Relaxed structures: CsPbBr3

A uniaxial stress strained CsPbBr3 along [110]. Positive strain is tensile. The atoms and the rest of the lattice relaxed, so that the only stress is the imposed one.

CsPbBr3 (Pm-3m), -2.4% uniaxial strain along [110], relaxed in PBE (ABINIT):
{"group": "Cmmm", "cell": {"a": 8.292, "b": 8.639, "c": 6.015}, "sites": [["Br", "2b", 0, 0.5, 0], ["Br", "4f", 0.25, 0.25, 0.5], ["Cs", "2a", 0, 0, 0], ["Pb", "2c", 0, 0.5, 0.5]]}

CsPbBr3 (Pm-3m), -2.4% uniaxial strain along [110], relaxed in PBEsol (VASP):
{"group": "Cmmm", "cell": {"a": 8.108, "b": 8.459, "c": 5.879}, "sites": [["Br", "2b", 0, 0.5, 0], ["Br", "4f", 0.25, 0.25, 0.5], ["Cs", "2a", 0, 0, 0], ["Pb", "2c", 0, 0.5, 0.5]]}

CsPbBr3 (Pm-3m), -1.2% uniaxial strain along [110], relaxed in PBE (ABINIT):
{"group": "Cmmm", "cell": {"a": 8.394, "b": 8.567, "c": 6.011}, "sites": [["Br", "2b", 0, 0.5, 0], ["Br", "4f", 0.25, 0.25, 0.5], ["Cs", "2a", 0, 0, 0], ["Pb", "2c", 0, 0.5, 0.5]]}

CsPbBr3 (Pm-3m), -1.2% uniaxial strain along [110], relaxed in PBEsol (VASP):
{"group": "Cmmm", "cell": {"a": 8.207, "b": 8.383, "c": 5.876}, "sites": [["Br", "2b", 0, 0.5, 0], ["Br", "4f", 0.25, 0.25, 0.5], ["Cs", "2a", 0, 0, 0], ["Pb", "2c", 0, 0.5, 0.5]]}

CsPbBr3 (Pm-3m), +1.2% uniaxial strain along [110], relaxed in PBE (ABINIT):
{"group": "Cmmm", "cell": {"a": 8.426, "b": 8.598, "c": 6.004}, "sites": [["Br", "2b", 0, 0.5, 0], ["Br", "4f", 0.25, 0.25, 0.5], ["Cs", "2a", 0, 0, 0], ["Pb", "2c", 0, 0.5, 0.5]]}

CsPbBr3 (Pm-3m), +1.2% uniaxial strain along [110], relaxed in PBEsol (VASP):
{"group": "Cmmm", "cell": {"a": 8.232, "b": 8.407, "c": 5.872}, "sites": [["Br", "2b", 0, 0.5, 0], ["Br", "4f", 0.25, 0.25, 0.5], ["Cs", "2a", 0, 0, 0], ["Pb", "2c", 0, 0.5, 0.5]]}

CsPbBr3 (Pm-3m), +2.4% uniaxial strain along [110], relaxed in PBE (ABINIT):
{"group": "Cmmm", "cell": {"a": 8.357, "b": 8.7, "c": 6.001}, "sites": [["Br", "2b", 0, 0.5, 0], ["Br", "4f", 0.25, 0.25, 0.5], ["Cs", "2a", 0, 0, 0], ["Pb", "2c", 0, 0.5, 0.5]]}

CsPbBr3 (Pm-3m), +2.4% uniaxial strain along [110], relaxed in PBEsol (VASP):
{"group": "Cmmm", "cell": {"a": 8.159, "b": 8.507, "c": 5.87}, "sites": [["Br", "2b", 0, 0.5, 0], ["Br", "4f", 0.25, 0.25, 0.5], ["Cs", "2a", 0, 0, 0], ["Pb", "2c", 0, 0.5, 0.5]]}

CsPbBr3 (Pm-3m), +2.4% uniaxial strain along [110], other dimensions held, relaxed in PBE (ABINIT):
{"group": "Cmmm", "cell": {"a": 8.496, "b": 8.7, "c": 6.007}, "sites": [["Br", "2b", 0, 0.5, 0], ["Br", "4f", 0.25, 0.25, 0.5], ["Cs", "2a", 0, 0, 0], ["Pb", "2c", 0, 0.5, 0.5]]}

CsPbBr3 (Pm-3m), +2.4% uniaxial strain along [110], other dimensions held, relaxed in PBEsol (VASP):
{"group": "Cmmm", "cell": {"a": 8.307, "b": 8.507, "c": 5.874}, "sites": [["Br", "2b", 0, 0.5, 0], ["Br", "4f", 0.25, 0.25, 0.5], ["Cs", "2a", 0, 0, 0], ["Pb", "2c", 0, 0.5, 0.5]]}
